Relaxed structures: HfSn2S3Se3

Sheets with different numbers of (0001) layers were taken from layered HfSn2S3Se3, stacked as in the bulk. Indices refer to the conventional cell of the ordered crystal (R3). Each sheet stands free in vacuum, and its atoms and in-plane lattice relaxed.

HfSn2S3Se3 (R3), relaxed in r2SCAN+D3(BJ)-ATM (our DFT code):
{"group": "R3", "cell": {"a": 6.489, "c": 18.534}, "sites": [["Hf", "3a", 0, 0, 0.9834], ["S", "9b", 0.0005, 0.3431, 0.9207], ["Se", "9b", 0.0152, 0.6673, 0.7494], ["Sn", "3a", 0, 0, 0.3368], ["Sn", "3a", 0, 0, 0.6696]]}

A sheet of HfSn2S3Se3 (R3), 1 layer, relaxed in HSE06+D3 (VASP):
9
Lattice="6.4611 0 0 -3.2306 5.5955 0 0 0 16.0589" pbc="T T F"
S 2.225 0 6.532
S -1.112 1.927 6.532
S 2.118 3.669 6.532
Hf 0 0 7.686
Sn 3.231 1.865 8.055
Sn 0 3.73 8.055
Se 4.408 0 9.525
Se 1.027 1.778 9.525
Se -2.204 3.817 9.525

A sheet of HfSn2S3Se3 (R3), 1 layer, relaxed in rVV10 (our DFT code):
9
Lattice="6.5942 0 0 -3.2971 5.7107 0 0 0 16.0589" pbc="T T F"
S 2.259 0 6.501
S -1.129 1.956 6.501
S 2.168 3.755 6.501
Hf 0 0 7.605
Sn 3.297 1.904 8.086
Sn 0 3.807 8.086
Se 4.543 0 9.563
Se 1.025 1.776 9.563
Se -2.272 3.935 9.563

A sheet of HfSn2S3Se3 (R3), 1 layer, relaxed in r2SCAN+D3(BJ) (our DFT code):
9
Lattice="6.4835 0 0 -3.2417 5.6148 0 0 0 16.0589" pbc="T T F"
S 2.229 0 6.526
S -1.115 1.93 6.526
S 2.127 3.684 6.526
Hf 0 0 7.68
Sn 3.242 1.872 8.057
Sn 0 3.743 8.057
Se 4.422 0 9.532
Se 1.031 1.785 9.532
Se -2.211 3.83 9.532

A sheet of HfSn2S3Se3 (R3), 1 layer, relaxed in r2SCAN+D3(BJ)-ATM (our DFT code):
9
Lattice="6.485 0 0 -3.2425 5.6162 0 0 0 16.0589" pbc="T T F"
S 2.23 0 6.527
S -1.115 1.931 6.527
S 2.128 3.685 6.527
Hf 0 0 7.68
Sn 3.243 1.872 8.057
Sn 0 3.744 8.057
Se 4.423 0 9.531
Se 1.031 1.785 9.531
Se -2.212 3.831 9.531

A sheet of HfSn2S3Se3 (R3), 2 layers, relaxed in HSE06+D3 (VASP):
18
Lattice="6.4601 0 0 -3.2301 5.5946 0 0 0 22.0927" pbc="T T F"
S -1.11 1.926 6.389
S 2.117 3.67 6.389
S -1.007 5.593 6.389
Hf 0 0 7.547
Sn 3.23 1.865 7.909
Sn 0 3.73 7.914
Se 4.405 0.002 9.381
Se 1.029 1.779 9.381
Se 4.256 3.814 9.381
S -1.007 1.865 12.71
S 2.118 3.79 12.71
S -1.112 5.534 12.71
Hf 3.23 1.865 13.864
Sn 0 0 14.23
Sn 0 3.73 14.231
Se 4.257 0.087 15.701
Se 1.177 1.865 15.701
Se 4.256 3.643 15.701

A sheet of HfSn2S3Se3 (R3), 2 layers, relaxed in rVV10 (our DFT code):
18
Lattice="6.6062 0 0 -3.3031 5.7211 0 0 0 22.0927" pbc="T T F"
S -1.123 1.956 6.487
S 2.171 3.77 6.487
S -1.047 5.716 6.487
Hf 0 0 7.593
Sn 3.303 1.907 8.061
Sn 0 3.814 8.077
Se 4.545 0.007 9.546
Se 1.036 1.782 9.546
Se 4.328 3.933 9.546
S -1.046 1.909 12.551
S 2.173 3.861 12.551
S -1.127 5.672 12.551
Hf 3.303 1.907 13.661
Sn 0 0 14.13
Sn 0 3.814 14.137
Se 4.332 0.128 15.61
Se 1.248 1.905 15.61
Se 4.329 3.688 15.61

A sheet of HfSn2S3Se3 (R3), 2 layers, relaxed in r2SCAN+D3(BJ) (our DFT code):
18
Lattice="6.4832 0 0 -3.2416 5.6147 0 0 0 22.0927" pbc="T T F"
S -1.11 1.929 6.468
S 2.126 3.689 6.468
S -1.016 5.611 6.468
Hf 0 0 7.629
Sn 3.242 1.872 7.99
Sn 0 3.743 8.002
Se 4.418 0.004 9.473
Se 1.036 1.787 9.473
Se 4.271 3.824 9.473
S -1.014 1.872 12.619
S 2.128 3.8 12.619
S -1.113 5.557 12.619
Hf 3.242 1.872 13.773
Sn 0 0 14.147
Sn 0 3.743 14.149
Se 4.273 0.087 15.623
Se 1.18 1.871 15.623
Se 4.272 3.657 15.623

A sheet of HfSn2S3Se3 (R3), 2 layers, relaxed in r2SCAN+D3(BJ)-ATM (our DFT code):
18
Lattice="6.4873 0 0 -3.2436 5.6181 0 0 0 22.0927" pbc="T T F"
S -1.111 1.93 6.448
S 2.127 3.691 6.448
S -1.017 5.615 6.448
Hf 0 0 7.607
Sn 3.244 1.873 7.971
Sn 0 3.745 7.981
Se 4.421 0.004 9.452
Se 1.037 1.788 9.452
Se 4.273 3.826 9.452
S -1.015 1.873 12.64
S 2.129 3.802 12.64
S -1.114 5.561 12.64
Hf 3.244 1.873 13.793
Sn 0 0 14.168
Sn 0 3.745 14.17
Se 4.276 0.087 15.642
Se 1.181 1.872 15.642
Se 4.274 3.659 15.642

A sheet of HfSn2S3Se3 (R3), 3 layers, relaxed in HSE06+D3 (VASP):
27
Lattice="6.4598 0 0 -3.2299 5.5943 0 0 0 28.1264" pbc="T T F"
S -1.11 1.926 6.25
S 2.117 3.67 6.25
S -1.007 5.592 6.25
Hf 0 0 7.407
Sn 3.23 1.865 7.769
Sn 0 3.73 7.775
Se 4.405 0.002 9.241
Se 1.029 1.778 9.241
Se 4.255 3.814 9.241
S -1.008 1.863 12.568
S 2.12 3.789 12.568
S -1.112 5.536 12.568
Hf 3.23 1.865 13.725
Sn 0 0 14.09
Sn 0 3.73 14.085
Se 4.256 0.084 15.557
Se 1.175 1.867 15.557
Se 4.259 3.644 15.557
S 2.118 0.061 18.883
S 5.348 1.804 18.883
S 2.223 3.73 18.883
Hf 0 3.73 20.037
Sn 0 0 20.404
Sn 3.23 1.865 20.404
Se 1.026 1.952 21.874
Se -2.053 3.73 21.874
Se 1.026 5.507 21.874

A sheet of HfSn2S3Se3 (R3), 3 layers, relaxed in rVV10 (our DFT code):
27
Lattice="6.6108 0 0 -3.3054 5.7251 0 0 0 28.1264" pbc="T T F"
S -1.124 1.956 6.493
S 2.174 3.774 6.493
S -1.05 5.721 6.493
Hf 0 0 7.598
Sn 3.305 1.908 8.068
Sn 0 3.817 8.082
Se 4.548 0.005 9.552
Se 1.036 1.784 9.552
Se 4.332 3.936 9.552
S -1.054 1.905 12.534
S 2.183 3.86 12.534
S -1.129 5.686 12.534
Hf 3.305 1.908 13.65
Sn 0 0 14.122
Sn 0 3.817 14.112
Se 4.333 0.119 15.595
Se 1.242 1.913 15.595
Se 4.341 3.693 15.595
S 2.175 0.046 18.578
S 5.484 1.861 18.578
S 2.257 3.818 18.578
Hf 0 3.817 19.689
Sn 0 0 20.165
Sn 3.305 1.908 20.158
Se 1.03 2.037 21.637
Se -2.057 3.815 21.637
Se 1.026 5.599 21.637

A sheet of HfSn2S3Se3 (R3), 3 layers, relaxed in r2SCAN+D3(BJ) (our DFT code):
27
Lattice="6.4833 0 0 -3.2417 5.6147 0 0 0 28.1264" pbc="T T F"
S -1.11 1.929 6.419
S 2.126 3.689 6.419
S -1.016 5.612 6.419
Hf 0 0 7.58
Sn 3.242 1.872 7.942
Sn 0 3.743 7.952
Se 4.418 0.004 9.424
Se 1.036 1.787 9.424
Se 4.271 3.824 9.424
S -1.018 1.868 12.561
S 2.133 3.799 12.561
S -1.115 5.562 12.561
Hf 3.242 1.872 13.722
Sn 0 0 14.092
Sn 0 3.743 14.082
Se 4.271 0.081 15.564
Se 1.176 1.876 15.564
Se 4.278 3.658 15.564
S 2.128 0.057 18.702
S 5.37 1.814 18.702
S 2.227 3.743 18.702
Hf 0 3.743 19.856
Sn 0 0 20.232
Sn 3.242 1.872 20.23
Se 1.031 1.958 21.705
Se -2.061 3.743 21.705
Se 1.03 5.528 21.705

A sheet of HfSn2S3Se3 (R3), 3 layers, relaxed in r2SCAN+D3(BJ)-ATM (our DFT code):
27
Lattice="6.4882 0 0 -3.2441 5.6189 0 0 0 28.1264" pbc="T T F"
S -1.111 1.93 6.375
S 2.128 3.692 6.375
S -1.017 5.616 6.375
Hf 0 0 7.535
Sn 3.244 1.873 7.898
Sn 0 3.746 7.908
Se 4.421 0.004 9.379
Se 1.037 1.788 9.379
Se 4.274 3.827 9.379
S -1.019 1.87 12.561
S 2.134 3.802 12.561
S -1.115 5.566 12.561
Hf 3.244 1.873 13.721
Sn 0 0 14.093
Sn 0 3.746 14.083
Se 4.274 0.081 15.564
Se 1.177 1.877 15.564
Se 4.281 3.661 15.564
S 2.129 0.057 18.747
S 5.374 1.815 18.747
S 2.229 3.746 18.747
Hf 0 3.746 19.899
Sn 0 0 20.277
Sn 3.244 1.873 20.274
Se 1.032 1.96 21.749
Se -2.063 3.745 21.749
Se 1.031 5.533 21.749
